Relaxed structures: K2SnI6

In K2SnI6, a fraction x of the K atoms was replaced by Rb. Every composition used one cell of 18 atoms with 4 of these sites, and the atoms and the lattice relaxed.

K2SnI6 (P21/c), relaxed in PBEsol+D3(BJ) (SIESTA):
{"group": "P2_1/c", "cell": {"a": 7.556, "b": 7.796, "c": 13.381, "beta": 123.07}, "sites": [["I", "4e", 0.169, 0.0062, 0.2515], ["I", "4e", 0.2302, 0.1867, 0.5295], ["I", "4e", 0.3525, 0.7031, 0.5394], ["K", "4e", 0.2885, 0.5796, 0.2542], ["Sn", "2a", 0, 0, 0]]}

RbK3Sn2I12 (P1), relaxed in PBEsol (VASP):
18
Lattice="7.943 -0.0044 0.02 -0.0047 8.0755 -0.0158 -7.8516 -0.0167 11.3409" pbc="T T T"
Sn -0.009 8.066 0.009
I 1.588 2.372 0.354
I 2.313 6.424 0.499
I -0.591 0.027 2.831
K 3.816 0.572 2.81
I 4.593 4.039 2.849
K 0.186 4.624 2.874
I 1.687 2.399 5.193
I 2.417 6.414 5.331
Sn 4.019 4.033 5.657
I -2.352 1.639 5.977
I -1.611 5.704 6.068
Rb -0.098 3.476 8.474
I -4.43 4.025 8.464
K -3.715 7.488 8.524
I 0.674 7.964 8.56
I -2.25 1.593 10.897
I -1.532 5.677 11.059

RbK3Sn2I12 (P1), relaxed in PBEsol+D3(BJ) (SIESTA):
18
Lattice="7.5252 0.0024 0.0793 0.0023 7.7352 -0.0098 -7.3537 -0.0141 11.3868" pbc="T T T"
Sn 0 7.733 0.008
I 1.527 2.439 0.288
I 2.378 6.161 0.431
I -0.52 0.083 2.85
K 3.531 0.562 2.871
I 4.366 3.912 2.918
K 0.316 4.445 2.895
I 1.47 2.296 5.339
I 2.317 6.309 5.464
Sn 3.851 3.867 5.75
I -2.162 1.414 5.972
I -1.307 5.468 6.029
I -4.121 3.812 8.523
Rb -0.141 3.313 8.556
K -3.348 7.167 8.584
I 0.688 7.573 8.634
I -2.225 1.54 11.064
I -1.378 5.29 11.232

KRbSnI6 (Pc), relaxed in PBEsol (VASP):
{"group": "Pc", "cell": {"a": 7.964, "b": 8.055, "c": 13.882, "beta": 124.28}, "sites": [["I", "2a", 0.1738, 0.2391, 0.7458], ["I", "2a", 0.2293, 0.0444, 0.0232], ["I", "2a", 0.3314, 0.4508, 0.5389], ["I", "2a", 0.6758, 0.0389, 0.4645], ["I", "2a", 0.7736, 0.4565, 0.9738], ["I", "2a", 0.8169, 0.2523, 0.2532], ["K", "2a", 0.7251, 0.182, 0.747], ["Rb", "2a", 0.274, 0.3123, 0.2535], ["Sn", "2a", 0.0001, 0.2479, 0.5001]]}

KRbSnI6 (Pc), relaxed in PBEsol+D3(BJ) (SIESTA) (doubtful: it relaxed to a cell whose proportions differ from the given one's by over 8%):
{"group": "Pc", "cell": {"a": 7.48, "b": 7.536, "c": 13.965, "beta": 121.23}, "sites": [["I", "2a", 0.2035, 0.23, 0.7424], ["I", "2a", 0.2091, 0.0756, 0.0046], ["I", "2a", 0.3418, 0.4511, 0.5198], ["I", "2a", 0.6629, 0.0429, 0.4864], ["I", "2a", 0.785, 0.4292, 0.9892], ["I", "2a", 0.7931, 0.2578, 0.2568], ["K", "2a", 0.7281, 0.2098, 0.7506], ["Rb", "2a", 0.2773, 0.2928, 0.2504], ["Sn", "2a", 0.9992, 0.2472, 0.4998]]}

Rb3KSn2I12 (P1), relaxed in PBEsol (VASP):
18
Lattice="7.8492 0.0154 0.0604 0.016 7.9776 0.0085 -7.7015 -0.0057 11.748" pbc="T T T"
Sn 0.009 7.964 0.032
I 1.594 2.377 0.249
I 2.343 6.321 0.365
I -0.391 0.03 2.874
Rb 3.751 0.477 2.965
K 0.249 4.49 2.958
I 4.462 4.128 3.077
I 1.654 2.413 5.515
I 2.392 6.388 5.742
Sn 4.015 4.014 5.916
I -2.231 1.614 6.055
I -1.491 5.629 6.218
I -4.232 3.873 8.71
Rb -0.094 3.535 8.849
Rb -3.585 7.516 8.848
I 0.543 7.885 8.985
I -2.199 1.633 11.488
I -1.458 5.593 11.637

Rb2SnI6 (P21/c), relaxed in r2SCAN (VASP):
{"group": "P2_1/c", "cell": {"a": 8.154, "b": 8.282, "c": 14.306, "beta": 124.12}, "sites": [["I", "4e", 0.185, 0.0049, 0.2412], ["I", "4e", 0.2241, 0.215, 0.521], ["I", "4e", 0.3149, 0.703, 0.5301], ["Rb", "4e", 0.271, 0.5553, 0.251], ["Sn", "2a", 0, 0, 0]]}

Rb2SnI6 (P21/c), relaxed in PBEsol (VASP):
{"group": "P2_1/c", "cell": {"a": 7.791, "b": 7.855, "c": 14.277, "beta": 121.87}, "sites": [["I", "4e", 0.201, 0.0148, 0.2379], ["I", "4e", 0.213, 0.1965, 0.5068], ["I", "4e", 0.3222, 0.7046, 0.519], ["Rb", "4e", 0.2733, 0.5431, 0.2495], ["Sn", "2a", 0, 0, 0]]}
